Relaxed structures: Sc2InAlO6

In Sc2InAlO6, every In atom was replaced by Ga, La, Lu or Bi. Each began in the structure of Sc2InAlO6, and the atoms and the lattice relaxed within its symmetry.

Sc2InAlO6 (R3), relaxed in PBE (our DFT code):
{"group": "R3", "cell": {"a": 5.278, "c": 14.155}, "sites": [["Al", "3a", 0, 0, 0.6508], ["In", "3a", 0, 0, 0.1404], ["O", "9b", 0.0014, 0.3613, 0.92], ["O", "9b", 0.0531, 0.6729, 0.4118], ["Sc", "3a", 0, 0, 0.3532], ["Sc", "3a", 0, 0, 0.8604]]}

Sc2GaAlO6 (R3), relaxed in PBE (our DFT code):
{"group": "R3", "cell": {"a": 5.163, "c": 13.67}, "sites": [["Al", "3a", 0, 0, 0.649], ["Ga", "3a", 0, 0, 0.1445], ["O", "9b", 0.0094, 0.3802, 0.9159], ["O", "9b", 0.0266, 0.6387, 0.4126], ["Sc", "3a", 0, 0, 0.3587], ["Sc", "3a", 0, 0, 0.8624]]}

Sc2GaAlO6 (R3), relaxed in LDA (VASP):
{"group": "R3", "cell": {"a": 5.081, "c": 13.319}, "sites": [["Al", "3a", 0, 0, 0.6492], ["Ga", "3a", 0, 0, 0.1457], ["O", "9b", 0.0106, 0.3841, 0.9148], ["O", "9b", 0.0261, 0.6352, 0.4119], ["Sc", "3a", 0, 0, 0.3609], ["Sc", "3a", 0, 0, 0.8638]]}

Sc2LaAlO6 (R3), relaxed in PBE (our DFT code):
{"group": "R3", "cell": {"a": 5.42, "c": 14.435}, "sites": [["Al", "3a", 0, 0, 0.6551], ["La", "3a", 0, 0, 0.1119], ["O", "9b", 0.0093, 0.3407, 0.261], ["O", "9b", 0.0962, 0.7305, 0.4151], ["Sc", "3a", 0, 0, 0.3433], ["Sc", "3a", 0, 0, 0.8611]]}

Sc2LaAlO6 (R3), relaxed in LDA (VASP):
{"group": "R3", "cell": {"a": 5.331, "c": 14.101}, "sites": [["Al", "3a", 0, 0, 0.6545], ["La", "3a", 0, 0, 0.1117], ["O", "9b", 0.0106, 0.3401, 0.2606], ["O", "9b", 0.0993, 0.7336, 0.4159], ["Sc", "3a", 0, 0, 0.3433], ["Sc", "3a", 0, 0, 0.8608]]}

Sc2LaAlO6 (R3), relaxed in r2SCAN (our DFT code):
{"group": "R3", "cell": {"a": 5.384, "c": 14.324}, "sites": [["Al", "3a", 0, 0, 0.6553], ["La", "3a", 0, 0, 0.1101], ["O", "9b", 0.0096, 0.3424, 0.2617], ["O", "9b", 0.0989, 0.7332, 0.4154], ["Sc", "3a", 0, 0, 0.3427], ["Sc", "3a", 0, 0, 0.8606]]}

Sc2LuAlO6 (R3), relaxed in LDA (VASP):
{"group": "R3", "cell": {"a": 5.224, "c": 13.903}, "sites": [["Al", "3a", 0, 0, 0.6514], ["Lu", "3a", 0, 0, 0.1394], ["O", "9b", 0.0032, 0.3634, 0.9193], ["O", "9b", 0.0577, 0.6778, 0.412], ["Sc", "3a", 0, 0, 0.3541], ["Sc", "3a", 0, 0, 0.8612]]}

Sc2BiAlO6 (R3), relaxed in LDA (VASP):
{"group": "R3", "cell": {"a": 5.311, "c": 14.183}, "sites": [["Al", "3a", 0, 0, 0.6531], ["Bi", "3a", 0, 0, 0.1289], ["O", "9b", 0.017, 0.3399, 0.2573], ["O", "9b", 0.0875, 0.7161, 0.4129], ["Sc", "3a", 0, 0, 0.3464], ["Sc", "3a", 0, 0, 0.8608]]}

Sc2BiAlO6 (R3), relaxed in r2SCAN (our DFT code):
{"group": "R3", "cell": {"a": 5.346, "c": 14.427}, "sites": [["Al", "3a", 0, 0, 0.3464], ["Bi", "3a", 0, 0, 0.8724], ["O", "9b", 0.0068, 0.3236, 0.408], ["O", "9b", 0.038, 0.6225, 0.9211], ["Sc", "3a", 0, 0, 0.1389], ["Sc", "3a", 0, 0, 0.655]]}

Sc2GaAlO6 (R3), held on the lattice of Sc2InAlO6, relaxed in PBE (our DFT code):
{"group": "R3", "cell": {"a": 5.278, "c": 14.155}, "sites": [["Al", "3a", 0, 0, 0.648], ["Ga", "3a", 0, 0, 0.1393], ["O", "9b", 0.008, 0.3738, 0.9188], ["O", "9b", 0.0236, 0.7177, 0.7478], ["Sc", "3a", 0, 0, 0.3532], ["Sc", "3a", 0, 0, 0.8598]]}

Sc2GaAlO6 (R3), held on the lattice of Sc2InAlO6, relaxed in LDA (VASP):
{"group": "R3", "cell": {"a": 5.194, "c": 13.849}, "sites": [["Al", "3a", 0, 0, 0.3513], ["Ga", "3a", 0, 0, 0.8566], ["O", "9b", 0.0457, 0.3443, 0.4164], ["O", "9b", 0.0537, 0.6934, 0.9198], ["Sc", "3a", 0, 0, 0.1398], ["Sc", "3a", 0, 0, 0.6439]]}

Sc2GaAlO6 (R3), held on the lattice of Sc2InAlO6, relaxed in r2SCAN (our DFT code):
{"group": "R3", "cell": {"a": 5.236, "c": 14.002}, "sites": [["Al", "3a", 0, 0, 0.6481], ["Ga", "3a", 0, 0, 0.142], ["O", "9b", 0.009, 0.3782, 0.9176], ["O", "9b", 0.0254, 0.6389, 0.4141], ["Sc", "3a", 0, 0, 0.3551], ["Sc", "3a", 0, 0, 0.8598]]}
